K2NiFeF7 (Imma)

The starting structure is that of Na2Fe2F7 (Imm2), with the Fe on one of its sites replaced by Ni, and Na replaced by K.

VASP relaxed the atoms and the lattice in PBE+U, with PBE PAW potentials (F, K_sv, Fe_pv, Ni_pv), a 520 eV cutoff, Gaussian smearing of 0.05 eV, U = 5.3 eV on Fe d, U = 6.2 eV on Ni d and 4×4×4 k-points along the computed cell's own vectors. r2SCAN was run once at that geometry, with no U, from the same starting spins. The spins are collinear and spin–orbit coupling is left out, so no moment has an orbital part. An atom's moment is the part within a sphere round it, so the atoms' moments needn't add up to the cell's. In a test, such moments on V to Ni lay typically 0.2 to 0.4 μB from measured ordered moments. In a test, a search of spin orders like the one below ended with antiparallel spins for three in four known antiferromagnets, and with parallel ones for seven in eight ferromagnets.

Computing times, on virtual CPUs of a shared Intel Xeon server
Method | k-points | Work | Runs | Total CPU time
PBE+U (VASP) | 4×4×4 | 1 cell of 22 atoms, relaxed | 12 | 14 h
r2SCAN (VASP) | 4×4×4 | 1 cell of 22 atoms, fixed geometry | 1 | 2 h
A total includes any relaxation, mostly from another method's geometry, and further runs for band edges, spin states, other properties or references, whose cells and meshes can differ.

The PBE+U formation energy is against the pure elements, each relaxed by the same method but with no U on Fe or Ni. It includes the fitted corrections of Wang et al. (2021) that the Materials Project uses: −0.462 eV for each F, −2.256 eV for each Fe and −2.541 eV for each Ni. In a test on known compounds, such values lay typically 0.05 eV per atom from measured enthalpies, and over 0.18 in one case of ten. It doesn't show whether the crystal is stable against other compounds.

The crystal is orthorhombic, Imma (No. 74), with a = 7.608 Å, b = 10.675 Å, c = 8.049 Å. These and the sites are of the conventional cell, and the computed one has 22 atoms.

Element | Site | Position | Spin moment in PBE+U (μB) | Spin moment in r2SCAN (μB)
F | 8h | 0, 0.0883, 0.7091 | 0.08 | 0.10
F | 16j | 0.3124, 0.1154, 0.0766 | 0.05 | 0.06
F | 4e | 0, 1/4, 0.1549 | −0.04 | −0.06
K | 4a | 0, 0, 0 | 0.00 | 0.00
K | 4d | 1/4, 1/4, 3/4 | 0.00 | 0.00
Fe | 4b | 0, 0, 1/2 | 4.42 | 4.27
Ni | 4c | 1/4, 1/4, 1/4 | −1.84 | −1.74

Property | Method and value
Net spin moment of the 22-atom cell | PBE+U gives 6.00 μB, r2SCAN gives 6.00 μB
Formation energy | PBE+U gives −2.782 eV/atom
Volume | PBE+U gives 14.86 Å³ per atom

In PBE+U the state given has antiparallel spins that don't cancel, and a gap at the computed k-points. Its spins started with sizes of 5 μB on Fe and 1 μB on Ni. The crystal was first relaxed from a start with parallel spins, and two other patterns of signs were then tried at that geometry. The lower lay 31 meV per atom of Fe or Ni below the first state, so it was relaxed in its turn and is the one given. The first had parallel spins, with a net moment of 14.00 μB for this cell. An order that wasn't tried may lie lower. The relaxation kept the symmetry of the atoms and their starting spins. Any distortions of under 0.02 Å were then averaged out. The crystal started in the space group Imm2 and ended in Imma. That change may belong to this one state at 0 K, and need not be seen in a sample.